Tetragonal ZrGeO4 from first principles

This crystal was modelled from SnGeO4 (P-421m; itself made from SnO2 by substitution) by replacing Sn by Zr.

VASP relaxed the cell in PBE, with PBE PAW potentials (O, Ge_d, Zr_sv), a 520 eV cutoff, Gaussian smearing of 0.02 eV. That geometry also served for the hybrid HSE06 (VASP) and r2SCAN (VASP). A copy was also relaxed with the machine-learned potential MACE-MPA-0+D3(BJ).

Computing times, on virtual CPUs of a shared server
Method | k-points | One run
PBE (VASP) | 6×6×4 | 2.5 min on 1 CPU
r2SCAN (VASP) | 6×6×4 | 3.9 min on 2 CPUs
HSE06 (VASP) | 3×3×2 | 7.3 min on 2 CPUs
MACE-MPA-0+D3(BJ) | n/a | under 1 s on 1 CPU
One run is the wall time to compute the 12-atom cell from scratch, at fixed geometry with those k-points, plus any analysis of its bands, orbitals and charges, which differs between methods.

data_ZrGeO4
_symmetry_space_group_name_H-M 'P-421m'
_symmetry_Int_Tables_number 113
_cell_length_a 4.686
_cell_length_b 4.686
_cell_length_c 6.235
_cell_angle_alpha 90
_cell_angle_beta 90
_cell_angle_gamma 90
loop_
_atom_site_label
_atom_site_fract_x
_atom_site_fract_y
_atom_site_fract_z
O1 0.1853 0.6853 0.1476
O2 0.2981 0.2019 0.3894
Ge1 0 0.5 0.3836
Zr1 0.5 0 0.1323

Zr has 6 O at 2.09 to 2.13 Å; Ge has 6 O at 1.92 to 1.98 Å.

Band gap (eV): PBE gives 2.34, HSE06 gives 4.04, r2SCAN gives 2.92
Formation energy (eV/atom): PBE gives −2.429, MACE-MPA-0+D3(BJ) gives −2.620
Volume per atom (Å³): PBE gives 11.41, MACE-MPA-0+D3(BJ) gives 11.28
Bulk modulus (GPa): MACE-MPA-0+D3(BJ) gives 190
Harmonic-mean electron mass (m_e): PBE gives 0.549
Harmonic-mean hole mass (m_e): PBE gives 2.02

In PBE the gap is direct; the valence edge is mainly O p; the conduction edge is mainly Ge s and O s. The force field rigid-ion Morse disagrees on the bulk modulus, giving 266 GPa.

A sample of this composition has been made, with a cell that fits I41/amd (Hirano et al., 2002).

At 0 K, PBE finds no imaginary vibration at the zone centre.